Relaxed structures: Ti3MoC3N

In Ti3MoC3N, one C atom in 12 (site 1 of 3) was replaced by B, O or F. All runs used one cell of 32 atoms, in which the atoms and the lattice relaxed.

Ti3MoC3N (R3m), relaxed in HSE06:
{"group": "R3m", "cell": {"a": 3.025, "c": 29.708}, "sites": [["C", "3a", 0, 0, 0.251], ["C", "3a", 0, 0, 0.5004], ["C", "3a", 0, 0, 0.7485], ["Mo", "3a", 0, 0, 0.1244], ["N", "3a", 0, 0, 0.9999], ["Ti", "3a", 0, 0, 0.3758], ["Ti", "3a", 0, 0, 0.6248], ["Ti", "3a", 0, 0, 0.8752]]}

B substituting for C (site 1 of 3) in Ti3MoC3N (R3m), 1 in 12, relaxed in r2SCAN:
{"group": "R3m", "cell": {"a": 6.096, "c": 29.971}, "sites": [["B", "3a", 0, 0, 0.2504], ["C", "3a", 0, 0, 0.499], ["C", "3a", 0, 0, 0.7491], ["C", "9b", 0.0004, 0.5002, 0.4996], ["C", "9b", 0.1667, 0.3334, 0.0823], ["C", "9b", 0.1669, 0.3339, 0.5848], ["Mo", "3a", 0, 0, 0.8755], ["Mo", "9b", 0.168, 0.3359, 0.2083], ["N", "3a", 0, 0, 0.0006], ["N", "9b", 0.1671, 0.3342, 0.3335], ["Ti", "3a", 0, 0, 0.1247], ["Ti", "3a", 0, 0, 0.3753], ["Ti", "3a", 0, 0, 0.6241], ["Ti", "9b", 0.0006, 0.5003, 0.3753], ["Ti", "9b", 0.0048, 0.5024, 0.6254], ["Ti", "9b", 0.1671, 0.3341, 0.4578]]}

B substituting for C (site 1 of 3) in Ti3MoC3N (R3m), 1 in 12, relaxed in PBEsol:
{"group": "R3m", "cell": {"a": 6.052, "c": 29.773}, "sites": [["B", "3a", 0, 0, 0.2503], ["C", "3a", 0, 0, 0.4987], ["C", "3a", 0, 0, 0.7492], ["C", "9b", 0.0001, 0.5, 0.7491], ["C", "9b", 0.0004, 0.5002, 0.4996], ["C", "9b", 0.1669, 0.3339, 0.5848], ["Mo", "3a", 0, 0, 0.8755], ["Mo", "9b", 0.1692, 0.3384, 0.2082], ["N", "3a", 0, 0, 0.0007], ["N", "9b", 0.167, 0.3339, 0.3335], ["Ti", "3a", 0, 0, 0.1246], ["Ti", "3a", 0, 0, 0.375], ["Ti", "3a", 0, 0, 0.6247], ["Ti", "9b", 0.0004, 0.5002, 0.3751], ["Ti", "9b", 0.0056, 0.5028, 0.6259], ["Ti", "9b", 0.167, 0.334, 0.4576]]}

B substituting for C (site 1 of 3) in Ti3MoC3N (R3m), 1 in 12, relaxed in HSE06:
{"group": "R3m", "cell": {"a": 6.062, "c": 29.762}, "sites": [["B", "3a", 0, 0, 0.7498], ["C", "3a", 0, 0, 0.2509], ["C", "3a", 0, 0, 0.5012], ["C", "9b", 0, 0.5, 0.2511], ["C", "9b", 0.0007, 0.5004, 0.7484], ["C", "9b", 0.1669, 0.3338, 0.8338], ["Mo", "3a", 0, 0, 0.1246], ["Mo", "9b", 0.0048, 0.5024, 0.1251], ["N", "3a", 0, 0, 0.9994], ["N", "9b", 0.0009, 0.5004, 0.9997], ["Ti", "3a", 0, 0, 0.3762], ["Ti", "3a", 0, 0, 0.6246], ["Ti", "3a", 0, 0, 0.8748], ["Ti", "9b", 0.001, 0.5005, 0.8752], ["Ti", "9b", 0.1669, 0.3337, 0.958], ["Ti", "9b", 0.1694, 0.3387, 0.7083]]}

O substituting for C (site 1 of 3) in Ti3MoC3N (R3m), 1 in 12, relaxed in r2SCAN:
{"group": "R3m", "cell": {"a": 6.084, "c": 30.017}, "sites": [["C", "3a", 0, 0, 0.2509], ["C", "3a", 0, 0, 0.5038], ["C", "9b", 0.001, 0.5005, 0.7476], ["C", "9b", 0.0018, 0.5009, 0.4993], ["C", "9b", 0.1671, 0.3341, 0.5844], ["Mo", "3a", 0, 0, 0.1249], ["Mo", "9b", 0.0338, 0.5169, 0.1257], ["N", "3a", 0, 0, 0.0005], ["N", "9b", 0.1679, 0.3359, 0.3336], ["O", "3a", 0, 0, 0.7468], ["Ti", "3a", 0, 0, 0.3749], ["Ti", "3a", 0, 0, 0.6256], ["Ti", "3a", 0, 0, 0.8735], ["Ti", "9b", 0.0005, 0.5002, 0.8767], ["Ti", "9b", 0.0014, 0.5007, 0.6249], ["Ti", "9b", 0.1721, 0.3443, 0.7075]]}

O substituting for C (site 1 of 3) in Ti3MoC3N (R3m), 1 in 12, relaxed in PBEsol:
{"group": "R3m", "cell": {"a": 6.043, "c": 29.777}, "sites": [["C", "3a", 0, 0, 0.4965], ["C", "3a", 0, 0, 0.7492], ["C", "9b", 0.0009, 0.5005, 0.749], ["C", "9b", 0.1672, 0.3343, 0.5855], ["C", "9b", 0.1677, 0.3354, 0.834], ["Mo", "3a", 0, 0, 0.8754], ["Mo", "9b", 0.182, 0.364, 0.2076], ["N", "3a", 0, 0, 0.9997], ["N", "9b", 0.0022, 0.5011, 0.9997], ["O", "3a", 0, 0, 0.2527], ["Ti", "3a", 0, 0, 0.1259], ["Ti", "3a", 0, 0, 0.3744], ["Ti", "3a", 0, 0, 0.6253], ["Ti", "9b", 0.0107, 0.5053, 0.6261], ["Ti", "9b", 0.1668, 0.3336, 0.4568], ["Ti", "9b", 0.1673, 0.3346, 0.7082]]}

O substituting for C (site 1 of 3) in Ti3MoC3N (R3m), 1 in 12, relaxed in HSE06:
{"group": "R3m", "cell": {"a": 6.045, "c": 29.853}, "sites": [["C", "3a", 0, 0, 0.2508], ["C", "3a", 0, 0, 0.504], ["C", "9b", 0.0008, 0.5004, 0.7474], ["C", "9b", 0.0017, 0.5009, 0.4993], ["C", "9b", 0.1669, 0.3339, 0.5844], ["Mo", "3a", 0, 0, 0.1248], ["Mo", "9b", 0.0349, 0.5174, 0.1257], ["N", "3a", 0, 0, 0.0006], ["N", "9b", 0.1681, 0.3362, 0.3336], ["O", "3a", 0, 0, 0.7471], ["Ti", "3a", 0, 0, 0.3752], ["Ti", "3a", 0, 0, 0.6255], ["Ti", "3a", 0, 0, 0.8732], ["Ti", "9b", 0.0009, 0.5004, 0.8767], ["Ti", "9b", 0.0016, 0.5008, 0.6249], ["Ti", "9b", 0.1723, 0.3445, 0.7076]]}

F substituting for C (site 1 of 3) in Ti3MoC3N (R3m), 1 in 12, relaxed in r2SCAN:
{"group": "R3m", "cell": {"a": 6.104, "c": 30.138}, "sites": [["C", "3a", 0, 0, 0.251], ["C", "3a", 0, 0, 0.5036], ["C", "9b", 0.0001, 0.5001, 0.7485], ["C", "9b", 0.0026, 0.5013, 0.5], ["C", "9b", 0.1667, 0.3334, 0.5848], ["F", "3a", 0, 0, 0.7372], ["Mo", "3a", 0, 0, 0.1236], ["Mo", "9b", 0.0299, 0.515, 0.1289], ["N", "3a", 0, 0, 0.9992], ["N", "9b", 0.1676, 0.3353, 0.3335], ["Ti", "3a", 0, 0, 0.3772], ["Ti", "3a", 0, 0, 0.625], ["Ti", "3a", 0, 0, 0.8744], ["Ti", "9b", 0.0029, 0.5015, 0.8768], ["Ti", "9b", 0.1669, 0.3338, 0.9582], ["Ti", "9b", 0.1781, 0.3561, 0.7057]]}

F substituting for C (site 1 of 3) in Ti3MoC3N (R3m), 1 in 12, relaxed in PBEsol:
{"group": "R3m", "cell": {"a": 6.061, "c": 29.923}, "sites": [["C", "3a", 0, 0, 0.2509], ["C", "3a", 0, 0, 0.5034], ["C", "9b", 0.0001, 0.5, 0.7488], ["C", "9b", 0.0021, 0.501, 0.5002], ["C", "9b", 0.1668, 0.3336, 0.5846], ["F", "3a", 0, 0, 0.7364], ["Mo", "3a", 0, 0, 0.1236], ["Mo", "9b", 0.0271, 0.5135, 0.1288], ["N", "3a", 0, 0, 0.9989], ["N", "9b", 0.1674, 0.3348, 0.3335], ["Ti", "3a", 0, 0, 0.3767], ["Ti", "3a", 0, 0, 0.6252], ["Ti", "3a", 0, 0, 0.8749], ["Ti", "9b", 0.0028, 0.5014, 0.8768], ["Ti", "9b", 0.167, 0.3339, 0.9584], ["Ti", "9b", 0.1781, 0.3561, 0.7056]]}

F substituting for C (site 1 of 3) in Ti3MoC3N (R3m), 1 in 12, relaxed in HSE06:
{"group": "R3m", "cell": {"a": 6.067, "c": 29.977}, "sites": [["C", "3a", 0, 0, 0.4965], ["C", "3a", 0, 0, 0.749], ["C", "9b", 0.1667, 0.3333, 0.5848], ["C", "9b", 0.1667, 0.3334, 0.0818], ["C", "9b", 0.1676, 0.3352, 0.833], ["F", "3a", 0, 0, 0.2648], ["Mo", "3a", 0, 0, 0.8761], ["Mo", "9b", 0.1812, 0.3625, 0.2044], ["N", "3a", 0, 0, 0.0008], ["N", "9b", 0.0013, 0.5007, 0], ["Ti", "3a", 0, 0, 0.1259], ["Ti", "3a", 0, 0, 0.3752], ["Ti", "3a", 0, 0, 0.6225], ["Ti", "9b", 0.0004, 0.5002, 0.3751], ["Ti", "9b", 0.0234, 0.5117, 0.6273], ["Ti", "9b", 0.1683, 0.3367, 0.4567]]}
